Relaxed structures: TaCo2

In TaCo2, one Co atom in 16 was replaced by Na or Re. All runs used one cell of 24 atoms, in which the atoms and the lattice relaxed.

TaCo2 (Fd-3m), spin-polarized, relaxed in SOGGA (VASP):
{"group": "Fd-3m", "origin": 2, "cell": {"a": 6.625}, "sites": [["Co", "16c", 0, 0, 0], ["Ta", "8b", 0.125, 0.125, 0.625]]}

Na substituting for Co in TaCo2 (Fd-3m), 1 in 16, spin-polarized, relaxed in PBEsol (our DFT code):
{"group": "R-3m", "cell": {"a": 9.486, "c": 11.54}, "sites": [["Co", "9e", 0, 0.5, 0], ["Co", "18g", 0, 0.2513, 0.5], ["Co", "18h", 0.0838, 0.1677, 0.1733], ["Na", "3a", 0, 0, 0], ["Ta", "6c", 0, 0, 0.3788], ["Ta", "18h", 0.0115, 0.5058, 0.3747]]}

Na substituting for Co in TaCo2 (Fd-3m), 1 in 16, spin-polarized, relaxed in SOGGA (VASP):
{"group": "R-3m", "cell": {"a": 9.46, "c": 11.508}, "sites": [["Co", "9e", 0, 0.5, 0], ["Co", "18g", 0, 0.2512, 0.5], ["Co", "18h", 0.0839, 0.1678, 0.1733], ["Na", "3a", 0, 0, 0], ["Ta", "6c", 0, 0, 0.3786], ["Ta", "18h", 0.0113, 0.5056, 0.3747]]}

Re substituting for Co in TaCo2 (Fd-3m), 1 in 16, spin-polarized, relaxed in PBEsol (our DFT code):
{"group": "R-3m", "cell": {"a": 9.457, "c": 11.592}, "sites": [["Co", "9e", 0, 0.5, 0], ["Co", "18g", 0, 0.2491, 0.5], ["Co", "18h", 0.0847, 0.1694, 0.1684], ["Re", "3a", 0, 0, 0], ["Ta", "6c", 0, 0, 0.3762], ["Ta", "18h", 0.0071, 0.5036, 0.375]]}

Re substituting for Co in TaCo2 (Fd-3m), 1 in 16, spin-polarized, relaxed in SOGGA (VASP):
{"group": "R-3m", "cell": {"a": 9.431, "c": 11.559}, "sites": [["Co", "9e", 0, 0.5, 0], ["Co", "18g", 0, 0.2491, 0.5], ["Co", "18h", 0.0847, 0.1694, 0.1684], ["Re", "3a", 0, 0, 0], ["Ta", "6c", 0, 0, 0.3762], ["Ta", "18h", 0.0071, 0.5035, 0.375]]}
